Relaxed structures: LiVPO5

In LiVPO5, one Li atom in 4 was replaced by Mg or Zn. All runs used one cell of 32 atoms, in which the atoms and the lattice relaxed.

LiVPO5 (Pnma), spin-polarized, relaxed in r2SCAN (VASP):
{"group": "Pnma", "cell": {"a": 7.331, "b": 6.299, "c": 7.207}, "sites": [["Li", "4a", 0, 0, 0], ["O", "4c", 0.0465, 0.25, 0.5098], ["O", "4c", 0.1127, 0.75, 0.8387], ["O", "4c", 0.2022, 0.25, 0.9975], ["O", "8d", 0.1285, 0.5559, 0.2445], ["P", "4c", 0.1261, 0.75, 0.3734], ["V", "4c", 0.1687, 0.25, 0.278]]}

LiVPO5 (Pnma), spin-polarized, relaxed in PBEsol (VASP):
{"group": "Pnma", "cell": {"a": 7.311, "b": 6.307, "c": 7.237}, "sites": [["Li", "4a", 0, 0, 0], ["O", "4c", 0.0478, 0.25, 0.5081], ["O", "4c", 0.1124, 0.75, 0.8347], ["O", "4c", 0.2, 0.25, 0.9991], ["O", "8d", 0.129, 0.5552, 0.2449], ["P", "4c", 0.1266, 0.75, 0.3747], ["V", "4c", 0.1672, 0.25, 0.2775]]}

Mg substituting for Li in LiVPO5 (Pnma), 1 in 4, spin-polarized, relaxed in r2SCAN (VASP):
32
Lattice="0.0023 6.4064 -0.0084 -0.0022 -0.0097 7.2747 7.1696 0.0026 -0.002" pbc="T T T"
Li 0 0 0
Li 0.001 3.203 -0.004
O 5.764 4.796 0.035
O 3.251 4.801 0.086
P 4.516 4.786 0.931
O 6.382 1.613 1.246
V 4.715 1.624 1.608
O 0.973 3.573 1.779
O 0.92 6.03 1.751
O 4.513 3.57 1.862
O 4.526 6.017 1.858
V 1.108 1.6 1.995
O 2.812 1.534 2.441
P 0.913 4.81 2.669
O 6.838 4.792 3.54
Mg 3.584 -0.004 3.636
Li 3.585 3.2 3.632
O 2.18 4.866 3.58
O 4.989 1.533 3.685
O 0.332 1.607 3.724
P 6.256 1.589 4.595
O 4.358 4.865 4.823
V 6.062 4.799 5.269
O 2.643 0.382 5.407
O 2.657 2.83 5.402
O 6.25 0.369 5.513
O 6.197 2.826 5.485
V 2.455 4.775 5.656
O 0.788 4.786 6.018
P 2.654 1.613 6.333
O 1.406 1.603 7.229
O 3.919 1.598 7.179

Mg substituting for Li in LiVPO5 (Pnma), 1 in 4, spin-polarized, relaxed in PBEsol (VASP):
32
Lattice="0.0064 6.414 -0.0058 0.0008 -0.0068 7.3072 7.1384 0.0072 0.0009" pbc="T T T"
Li 0 0 0
Li 0.003 3.207 -0.003
O 5.758 4.806 0.027
O 3.228 4.818 0.08
P 4.503 4.797 0.931
O 6.358 1.613 1.289
V 4.675 1.63 1.621
O 0.971 3.569 1.794
O 0.923 6.042 1.77
O 4.495 3.571 1.866
O 4.52 6.032 1.868
V 1.082 1.603 2.001
O 2.8 1.532 2.429
P 0.917 4.814 2.693
O 6.799 4.799 3.572
O 2.19 4.863 3.61
Mg 3.57 0 3.654
O 0.347 1.615 3.73
O 4.955 1.551 3.693
Li 3.573 3.207 3.651
P 6.229 1.601 4.61
O 4.345 4.883 4.874
V 6.064 4.811 5.302
O 2.626 0.383 5.434
O 2.651 2.844 5.437
O 6.222 0.372 5.532
O 6.175 2.845 5.509
V 2.471 4.784 5.681
O 0.787 4.801 6.013
P 2.642 1.617 6.371
O 3.918 1.596 7.222
O 1.387 1.609 7.276

Zn substituting for Li in LiVPO5 (Pnma), 1 in 4, spin-polarized, relaxed in r2SCAN (VASP):
32
Lattice="0.0132 6.4085 -0.0069 -0.0105 -0.0079 7.2791 7.1834 0.0155 -0.0105" pbc="T T T"
Li 0 0 0
Li 0.007 3.204 -0.003
O 5.782 4.804 0.023
O 3.266 4.811 0.08
P 4.535 4.796 0.92
O 6.398 1.625 1.237
V 4.733 1.638 1.604
O 0.964 3.574 1.777
O 0.938 6.032 1.759
O 4.564 6.036 1.838
O 4.528 3.584 1.855
V 1.11 1.601 1.998
O 2.819 1.55 2.436
P 0.913 4.809 2.671
O 6.85 4.813 3.532
Zn 3.586 0.004 3.634
Li 3.593 3.208 3.631
O 2.176 4.835 3.59
O 0.336 1.603 3.729
O 5.01 1.581 3.672
P 6.274 1.607 4.591
O 4.367 4.866 4.826
V 6.076 4.815 5.263
O 2.622 0.38 5.424
O 2.658 2.832 5.406
O 6.249 0.384 5.503
O 6.222 2.842 5.485
V 2.453 4.778 5.657
O 0.789 4.791 6.025
P 2.652 1.62 6.342
O 1.404 1.612 7.239
O 3.92 1.605 7.181

Zn substituting for Li in LiVPO5 (Pnma), 1 in 4, spin-polarized, relaxed in PBEsol (VASP):
32
Lattice="0.0143 6.4133 0.0008 -0.0046 0.0009 7.3087 7.154 0.0168 -0.0048" pbc="T T T"
Li 0 0 0
Li 0.007 3.207 0
O 5.774 4.805 0.019
O 3.242 4.828 0.079
P 4.52 4.801 0.926
O 6.376 1.623 1.283
V 4.695 1.637 1.62
O 0.97 3.57 1.795
O 0.933 6.043 1.78
O 4.504 3.578 1.862
O 4.561 6.043 1.855
V 1.083 1.605 2.005
O 2.806 1.531 2.433
P 0.918 4.813 2.697
O 2.188 4.839 3.623
O 6.815 4.81 3.571
Zn 3.575 0.009 3.652
O 0.349 1.621 3.733
O 4.976 1.592 3.682
Li 3.582 3.215 3.652
P 6.246 1.618 4.608
O 4.357 4.9 4.872
V 6.081 4.826 5.299
O 2.603 0.388 5.449
O 2.659 2.853 5.443
O 6.231 0.388 5.524
O 6.194 2.861 5.51
V 2.469 4.794 5.685
O 0.788 4.808 6.022
P 2.644 1.63 6.379
O 3.922 1.603 7.226
O 1.389 1.626 7.286
